Cs2RbFeF6 (Fm-3m)

The starting structure is Materials Project mp-1112167.

VASP relaxed the atoms and the lattice in PBE+U, with PBE PAW potentials (F, Fe_pv, Rb_sv, Cs_sv), a 520 eV cutoff, Gaussian smearing of 0.05 eV, U = 5.3 eV on Fe d and 4×4×4 k-points along the computed cell's own vectors. r2SCAN was run once at that geometry, with no U, from the same starting spins. The spins are collinear and spin–orbit coupling is left out, so no moment has an orbital part. An atom's moment is the part within a sphere round it, so the atoms' moments needn't add up to the cell's. In a test, such moments on V to Ni lay typically 0.2 to 0.4 μB from measured ordered moments. In a test, a search of spin orders like the one below ended with antiparallel spins for three in four known antiferromagnets, and with parallel ones for seven in eight ferromagnets.

Computing times, on virtual CPUs of a shared Intel Xeon server
Method | k-points | Work | Runs | Total CPU time
PBE+U (VASP) | 4×4×4 | 1 cell of 10 atoms, relaxed | 6 | 2.6 h
r2SCAN (VASP) | 4×4×4 | 1 cell of 10 atoms, fixed geometry | 1 | 11 min
A total includes any relaxation, mostly from another method's geometry, and further runs for band edges, spin states, other properties or references, whose cells and meshes can differ.

The PBE+U formation energy is against the pure elements, each relaxed by the same method but with no U on Fe. It includes the fitted corrections of Wang et al. (2021) that the Materials Project uses: −0.462 eV for each F and −2.256 eV for each Fe. In a test on known compounds, such values lay typically 0.05 eV per atom from measured enthalpies, and over 0.18 in one case of ten. It doesn't show whether the crystal is stable against other compounds.

The crystal is cubic, Fm-3m (No. 225), with a = 9.384 Å. These and the sites are of the conventional cell, and the computed one has 10 atoms.

Element | Site | Position | Spin moment in PBE+U (μB) | Spin moment in r2SCAN (μB)
F | 24e | 0, 0, 0.2101 | 0.08 | 0.10
Fe | 4a | 0, 0, 0 | 4.42 | 4.29
Rb | 4b | 0, 0, 1/2 | 0.01 | 0.01
Cs | 8c | 1/4, 1/4, 1/4 | 0.00 | 0.00

Property | Method and value
Net spin moment of the 10-atom cell | PBE+U gives 5.00 μB, r2SCAN gives 5.00 μB
Formation energy | PBE+U gives −2.954 eV/atom
Volume | PBE+U gives 20.66 Å³ per atom

In PBE+U the state given has parallel spins, and a gap at the computed k-points. Its spins started with sizes of 5 μB on Fe. The crystal was first relaxed from a start with parallel spins, and two other patterns of signs were then tried at that geometry. The first state is the one given. The nearest other had antiparallel spins that cancel, and lay within 1 meV per atom of Fe of it, above or below. So small a difference leaves the true order open. The relaxation kept the symmetry of the atoms and their starting spins. Any distortions of under 0.02 Å were then averaged out.